Relaxed structures: In3GaSe4

Biaxial strain was applied to a sheet of In3GaSe4 in its plane. Positive strain is tensile. Only the atoms relaxed in the strained cells.

A sheet of In3GaSe4, +1% biaxial strain in its plane, relaxed in PBEsol (VASP):
8
Lattice="6.8849 0 0 0 3.9654 0 0 0 18.3298" pbc="T T F"
Se 0.046 0 6.526
Se 3.401 1.983 6.626
In 5.754 1.983 7.787
In 2.274 0 7.957
In 5.77 1.983 10.544
Ga 2.26 0 10.583
Se 3.346 1.983 11.681
Se 0.11 0 11.813

A sheet of In3GaSe4, +2% biaxial strain in its plane, relaxed in PBEsol (VASP):
8
Lattice="6.9531 0 0 0 4.0046 0 0 0 18.3298" pbc="T T F"
Se 0.041 0 6.549
Se 3.439 2.002 6.643
In 5.81 2.002 7.792
In 2.298 0 7.949
Ga 2.284 0 10.577
In 5.826 2.002 10.552
Se 3.376 2.002 11.661
Se 0.116 0 11.793

A sheet of In3GaSe4, +4% biaxial strain in its plane, relaxed in PBEsol (VASP):
8
Lattice="7.0895 0 0 0 4.0831 0 0 0 18.3298" pbc="T T F"
Se 0.034 0 6.595
Se 3.512 2.042 6.68
In 5.921 2.042 7.799
In 2.345 0 7.936
Ga 2.331 0 10.567
In 5.939 2.042 10.564
Se 3.438 2.042 11.621
Se 0.124 0 11.753
